Relaxed structures: SrHfO3

In SrHfO3, one Hf atom in 8 was replaced by In or Bi. All runs used one cell of 40 atoms, in which the atoms and the lattice relaxed.

SrHfO3 (Pnma), relaxed in r2SCAN:
{"group": "Pnma", "cell": {"a": 5.798, "b": 8.164, "c": 5.769}, "sites": [["Hf", "4a", 0, 0, 0], ["O", "4c", 0.0152, 0.75, 0.0694], ["O", "8d", 0.2177, 0.5365, 0.7176], ["Sr", "4c", 0.0264, 0.25, 0.4943]]}

SrHfO3 (Pnma), relaxed in HSE12:
{"group": "Pnma", "cell": {"a": 5.792, "b": 8.152, "c": 5.755}, "sites": [["Hf", "4a", 0, 0, 0], ["O", "4c", 0.0163, 0.75, 0.0701], ["O", "8d", 0.217, 0.5368, 0.7168], ["Sr", "4c", 0.0272, 0.25, 0.4941]]}

In substituting for Hf in SrHfO3 (Pnma), 1 in 8, spin-polarized, relaxed in r2SCAN:
{"group": "P-1", "cell": {"a": 8.189, "b": 8.189, "c": 10.008, "alpha": 113.91, "beta": 114.05, "gamma": 90.3}, "sites": [["Hf", "1c", 0, 0.5, 0], ["Hf", "1d", 0.5, 0, 0], ["Hf", "1e", 0.5, 0.5, 0], ["Hf", "2i", 0.2499, 0.7507, 0.5], ["Hf", "2i", 0.2512, 0.2512, 0.5017], ["In", "1a", 0, 0, 0], ["O", "2i", 0.0142, 0.7249, 0.9598], ["O", "2i", 0.0192, 0.2374, 0.5385], ["O", "2i", 0.1006, 0.0833, 0.2566], ["O", "2i", 0.1662, 0.6546, 0.2504], ["O", "2i", 0.2001, 0.4832, 0.4651], ["O", "2i", 0.2325, 0.449, 0.9646], ["O", "2i", 0.2759, 0.0556, 0.0406], ["O", "2i", 0.3023, 0.02, 0.5394], ["O", "2i", 0.3308, 0.8495, 0.7498], ["O", "2i", 0.4023, 0.4198, 0.7511], ["O", "2i", 0.4833, 0.2659, 0.4655], ["O", "2i", 0.4846, 0.7677, 0.0362], ["Sr", "2i", 0.1344, 0.6096, 0.749], ["Sr", "2i", 0.1405, 0.115, 0.7518], ["Sr", "2i", 0.3562, 0.3856, 0.2505], ["Sr", "2i", 0.3604, 0.894, 0.2475]]}

In substituting for Hf in SrHfO3 (Pnma), 1 in 8, spin-polarized, relaxed in PBEsol:
{"group": "P-1", "cell": {"a": 8.159, "b": 8.159, "c": 9.96, "alpha": 113.9, "beta": 114.02, "gamma": 90.41}, "sites": [["Hf", "1c", 0, 0.5, 0], ["Hf", "1d", 0.5, 0, 0], ["Hf", "1e", 0.5, 0.5, 0], ["Hf", "2i", 0.2499, 0.7508, 0.5001], ["Hf", "2i", 0.2511, 0.2511, 0.5017], ["In", "1a", 0, 0, 0], ["O", "2i", 0.0131, 0.723, 0.9568], ["O", "2i", 0.0208, 0.2385, 0.5419], ["O", "2i", 0.0997, 0.0797, 0.2573], ["O", "2i", 0.1697, 0.6558, 0.2506], ["O", "2i", 0.198, 0.4819, 0.4627], ["O", "2i", 0.2311, 0.4473, 0.9617], ["O", "2i", 0.2782, 0.058, 0.0442], ["O", "2i", 0.3047, 0.0217, 0.543], ["O", "2i", 0.3268, 0.8482, 0.7498], ["O", "2i", 0.4038, 0.4236, 0.7513], ["O", "2i", 0.4822, 0.2656, 0.4631], ["O", "2i", 0.4858, 0.769, 0.0392], ["Sr", "2i", 0.1351, 0.607, 0.749], ["Sr", "2i", 0.1428, 0.1145, 0.7522], ["Sr", "2i", 0.354, 0.3865, 0.2506], ["Sr", "2i", 0.3594, 0.8958, 0.2471]]}

In substituting for Hf in SrHfO3 (Pnma), 1 in 8, spin-polarized, relaxed in HSE06:
{"group": "P-1", "cell": {"a": 8.188, "b": 8.189, "c": 9.996, "alpha": 113.86, "beta": 114.01, "gamma": 90.39}, "sites": [["Hf", "1c", 0, 0.5, 0], ["Hf", "1d", 0.5, 0, 0], ["Hf", "1e", 0.5, 0.5, 0], ["Hf", "2i", 0.2497, 0.7507, 0.4998], ["Hf", "2i", 0.252, 0.2523, 0.5027], ["In", "1a", 0, 0, 0], ["O", "2i", 0.014, 0.7245, 0.9589], ["O", "2i", 0.0194, 0.2369, 0.5385], ["O", "2i", 0.1004, 0.0809, 0.2555], ["O", "2i", 0.1675, 0.6546, 0.2503], ["O", "2i", 0.1991, 0.4824, 0.4637], ["O", "2i", 0.2323, 0.4479, 0.964], ["O", "2i", 0.2761, 0.056, 0.0411], ["O", "2i", 0.3022, 0.0198, 0.5384], ["O", "2i", 0.3295, 0.8498, 0.7497], ["O", "2i", 0.4022, 0.4206, 0.7507], ["O", "2i", 0.4828, 0.2658, 0.4644], ["O", "2i", 0.484, 0.7677, 0.0364], ["Sr", "2i", 0.1351, 0.6094, 0.7495], ["Sr", "2i", 0.1413, 0.1149, 0.7518], ["Sr", "2i", 0.3549, 0.3854, 0.2496], ["Sr", "2i", 0.3603, 0.8947, 0.2475]]}

In substituting for Hf in SrHfO3 (Pnma), 1 in 8, spin-polarized, relaxed in HSE12:
{"group": "P-1", "cell": {"a": 8.174, "b": 8.175, "c": 9.979, "alpha": 113.86, "beta": 114.01, "gamma": 90.38}, "sites": [["Hf", "1c", 0, 0.5, 0], ["Hf", "1d", 0.5, 0, 0], ["Hf", "1e", 0.5, 0.5, 0], ["Hf", "2i", 0.2497, 0.7508, 0.4999], ["Hf", "2i", 0.2521, 0.2523, 0.5028], ["In", "1a", 0, 0, 0], ["O", "2i", 0.0142, 0.7249, 0.9593], ["O", "2i", 0.0194, 0.2366, 0.5382], ["O", "2i", 0.1003, 0.0809, 0.2549], ["O", "2i", 0.1676, 0.6544, 0.2503], ["O", "2i", 0.199, 0.4824, 0.4637], ["O", "2i", 0.2322, 0.4479, 0.964], ["O", "2i", 0.2757, 0.0559, 0.0407], ["O", "2i", 0.3023, 0.0197, 0.5381], ["O", "2i", 0.3297, 0.8498, 0.7497], ["O", "2i", 0.4022, 0.4205, 0.7507], ["O", "2i", 0.4827, 0.2659, 0.4643], ["O", "2i", 0.4839, 0.7677, 0.0364], ["Sr", "2i", 0.1352, 0.6094, 0.7495], ["Sr", "2i", 0.1413, 0.1148, 0.7518], ["Sr", "2i", 0.355, 0.3854, 0.2497], ["Sr", "2i", 0.3604, 0.8947, 0.2476]]}

Bi substituting for Hf in SrHfO3 (Pnma), 1 in 8, spin-polarized, relaxed in r2SCAN:
{"group": "P-1", "cell": {"a": 8.221, "b": 8.223, "c": 10.045, "alpha": 113.91, "beta": 113.99, "gamma": 90.41}, "sites": [["Bi", "1a", 0, 0, 0], ["Hf", "1c", 0, 0.5, 0], ["Hf", "1d", 0.5, 0, 0], ["Hf", "1e", 0.5, 0.5, 0], ["Hf", "2i", 0.2491, 0.7516, 0.5009], ["Hf", "2i", 0.2514, 0.2494, 0.5016], ["O", "2i", 0.02, 0.718, 0.9533], ["O", "2i", 0.0202, 0.2417, 0.5401], ["O", "2i", 0.0996, 0.0732, 0.2606], ["O", "2i", 0.1658, 0.6557, 0.2509], ["O", "2i", 0.2038, 0.4823, 0.466], ["O", "2i", 0.2343, 0.4449, 0.9682], ["O", "2i", 0.2838, 0.0674, 0.0487], ["O", "2i", 0.3018, 0.0205, 0.5427], ["O", "2i", 0.3264, 0.8506, 0.7501], ["O", "2i", 0.4006, 0.415, 0.7509], ["O", "2i", 0.4787, 0.7665, 0.034], ["O", "2i", 0.4835, 0.2639, 0.466], ["Sr", "2i", 0.137, 0.6025, 0.7447], ["Sr", "2i", 0.1467, 0.1185, 0.75], ["Sr", "2i", 0.3616, 0.3946, 0.2553], ["Sr", "2i", 0.3653, 0.8904, 0.2502]]}

Bi substituting for Hf in SrHfO3 (Pnma), 1 in 8, spin-polarized, relaxed in PBEsol (doubtful):
{"group": "P-1", "cell": {"a": 8.188, "b": 8.19, "c": 9.998, "alpha": 113.87, "beta": 113.93, "gamma": 90.56}, "sites": [["Bi", "1a", 0, 0, 0], ["Hf", "1c", 0, 0.5, 0], ["Hf", "1d", 0.5, 0, 0], ["Hf", "1e", 0.5, 0.5, 0], ["Hf", "2i", 0.249, 0.7516, 0.501], ["Hf", "2i", 0.2512, 0.2491, 0.5012], ["O", "2i", 0.0199, 0.7167, 0.9513], ["O", "2i", 0.0214, 0.2412, 0.5425], ["O", "2i", 0.099, 0.0688, 0.261], ["O", "2i", 0.1689, 0.6561, 0.251], ["O", "2i", 0.2008, 0.4812, 0.464], ["O", "2i", 0.2332, 0.4428, 0.966], ["O", "2i", 0.2856, 0.0697, 0.0517], ["O", "2i", 0.3048, 0.0217, 0.5452], ["O", "2i", 0.3232, 0.8497, 0.7501], ["O", "2i", 0.4016, 0.4175, 0.7508], ["O", "2i", 0.4788, 0.7675, 0.0361], ["O", "2i", 0.4827, 0.2651, 0.4642], ["Sr", "2i", 0.1382, 0.6, 0.7446], ["Sr", "2i", 0.1492, 0.118, 0.75], ["Sr", "2i", 0.36, 0.3962, 0.2556], ["Sr", "2i", 0.3647, 0.8919, 0.2502]]}

Bi substituting for Hf in SrHfO3 (Pnma), 1 in 8, spin-polarized, relaxed in HSE06:
{"group": "P-1", "cell": {"a": 8.217, "b": 8.219, "c": 10.039, "alpha": 113.9, "beta": 113.94, "gamma": 90.5}, "sites": [["Bi", "1a", 0, 0, 0], ["Hf", "1c", 0, 0.5, 0], ["Hf", "1d", 0.5, 0, 0], ["Hf", "1e", 0.5, 0.5, 0], ["Hf", "2i", 0.2492, 0.7514, 0.5008], ["Hf", "2i", 0.2513, 0.2494, 0.5016], ["O", "2i", 0.0202, 0.7189, 0.9536], ["O", "2i", 0.0203, 0.2411, 0.5405], ["O", "2i", 0.0995, 0.0727, 0.2599], ["O", "2i", 0.1671, 0.6552, 0.2509], ["O", "2i", 0.2028, 0.482, 0.4654], ["O", "2i", 0.2338, 0.4442, 0.9674], ["O", "2i", 0.2829, 0.0671, 0.0485], ["O", "2i", 0.3025, 0.0207, 0.5429], ["O", "2i", 0.3258, 0.8505, 0.7501], ["O", "2i", 0.4006, 0.4162, 0.7508], ["O", "2i", 0.479, 0.7668, 0.0347], ["O", "2i", 0.4832, 0.2642, 0.4655], ["Sr", "2i", 0.1371, 0.6022, 0.7451], ["Sr", "2i", 0.1468, 0.1178, 0.7498], ["Sr", "2i", 0.3609, 0.3941, 0.2548], ["Sr", "2i", 0.3651, 0.8909, 0.2502]]}

Bi substituting for Hf in SrHfO3 (Pnma), 1 in 8, spin-polarized, relaxed in HSE12:
{"group": "P-1", "cell": {"a": 8.203, "b": 8.205, "c": 10.022, "alpha": 113.9, "beta": 113.94, "gamma": 90.49}, "sites": [["Bi", "1a", 0, 0, 0], ["Hf", "1c", 0, 0.5, 0], ["Hf", "1d", 0.5, 0, 0], ["Hf", "1e", 0.5, 0.5, 0], ["Hf", "2i", 0.2492, 0.7514, 0.5008], ["Hf", "2i", 0.2513, 0.2494, 0.5016], ["O", "2i", 0.0202, 0.7193, 0.9539], ["O", "2i", 0.0202, 0.2408, 0.5404], ["O", "2i", 0.0996, 0.0729, 0.2596], ["O", "2i", 0.1671, 0.6551, 0.2508], ["O", "2i", 0.2025, 0.4819, 0.4653], ["O", "2i", 0.2338, 0.4442, 0.9673], ["O", "2i", 0.2824, 0.0668, 0.0481], ["O", "2i", 0.3026, 0.0206, 0.5428], ["O", "2i", 0.3259, 0.8505, 0.7501], ["O", "2i", 0.4006, 0.4163, 0.7508], ["O", "2i", 0.4789, 0.7668, 0.0347], ["O", "2i", 0.4832, 0.2643, 0.4654], ["Sr", "2i", 0.1371, 0.6023, 0.7453], ["Sr", "2i", 0.1467, 0.1177, 0.7498], ["Sr", "2i", 0.3607, 0.3939, 0.2547], ["Sr", "2i", 0.3649, 0.891, 0.2502]]}
